Computed properties of LaZn3PbSi (P63/mmc)

This crystal was derived from LaRu3Si2 (P6/mmm) by replacing Ru by Zn, then replacing 50% of the Si by Pb in an ordered pattern.

Method
Structure relaxed by r2SCAN in the program VASP. Also run on that structure: PBEsol+D3(BJ) (GPAW). Relaxed separately: PBEsol (VASP) and the machine-learned potential PET-OMat-S.

Computing times, on virtual CPUs of a shared server
Method | k-points | One run
r2SCAN (VASP) | 6×6×4 | not given
r2SCAN (GPAW) | 6×6×4 | 25 min on 8 CPUs
PBEsol (VASP) | 6×6×4 | not given
PBEsol+D3(BJ) (GPAW) | 6×6×4 | 23 min on 4 CPUs
revTPSS (VASP) | 6×6×4 | not given
PET-OMat-S | n/a | under 1 s on 1 CPU
One run is the wall time to compute the 12-atom cell from scratch, at fixed geometry with those k-points, plus any analysis of its bands, orbitals and charges, which differs between methods.

A machine-learned potential finds that this structure, once disturbed, distorts and gains at least 166 meV per atom. The density of states is a broadened average over interpolated bands, and can be 20% or more from the value at the Fermi level itself.

Structure
The crystal is hexagonal (P63/mmc). Its primitive cell in extended XYZ format, in Å:
12
Lattice="5.7584 0 0 -2.8792 4.9869 0 0 0 8.8235" pbc="T T T"
Pb 0 3.325 0
Pb 2.879 1.662 4.412
Si 0 3.325 4.412
Si 2.879 1.662 0
Zn -1.44 2.493 2.206
Zn -1.44 2.493 6.618
Zn 1.44 2.493 2.206
Zn 1.44 2.493 6.618
Zn 2.879 0 2.206
Zn 2.879 0 6.618
La 0 0 0
La 0 0 4.412

Stability
At 0 K, PET-OMat-S finds it unstable, with imaginary vibration at the zone centre (down to 47i cm⁻¹).

Properties
Property | r2SCAN | PBEsol | PET-OMat-S | PBEsol+D3(BJ)
Formation energy (eV/atom) | −0.035 | −0.044 | −0.023 | n/a
Volume per atom (Å³) | 21.12 | 20.52 | 21.82 | n/a
Bulk modulus (GPa) | n/a | n/a | 58 | n/a
Density of states within 0.4 eV of E_F (states/eV per atom) | 0.42 | 0.45 | n/a | 0.47

It has no band gap in r2SCAN.